Relaxed structures: SnO2

A uniaxial stress strained SnO2 along [001]. Positive strain is tensile. The atoms and the rest of the lattice relaxed, so that the only stress is the imposed one.

SnO2 (P42/mnm), -1.5% uniaxial strain along [001], relaxed in PBE (VASP):
{"group": "P4_2/mnm", "cell": {"a": 4.859, "c": 3.194}, "sites": [["O", "4f", 0.1939, 0.8061, 0.5], ["Sn", "2a", 0, 0, 0]]}

SnO2 (P42/mnm), -0.75% uniaxial strain along [001], relaxed in PBE (VASP):
{"group": "P4_2/mnm", "cell": {"a": 4.845, "c": 3.218}, "sites": [["O", "4f", 0.1937, 0.8063, 0.5], ["Sn", "2a", 0, 0, 0]]}

SnO2 (P42/mnm), +0.75% uniaxial strain along [001], relaxed in PBE (VASP):
{"group": "P4_2/mnm", "cell": {"a": 4.819, "c": 3.267}, "sites": [["O", "4f", 0.1933, 0.8067, 0.5], ["Sn", "2a", 0, 0, 0]]}

SnO2 (P42/mnm), +1.5% uniaxial strain along [001], relaxed in PBE (VASP):
{"group": "P4_2/mnm", "cell": {"a": 4.806, "c": 3.291}, "sites": [["O", "4f", 0.1931, 0.8069, 0.5], ["Sn", "2a", 0, 0, 0]]}

SnO2 (P42/mnm), +1.5% uniaxial strain along [001], other dimensions held, relaxed in PBE (VASP):
{"group": "P4_2/mnm", "cell": {"a": 4.832, "c": 3.291}, "sites": [["O", "4f", 0.1929, 0.8071, 0.5], ["Sn", "2a", 0, 0, 0]]}
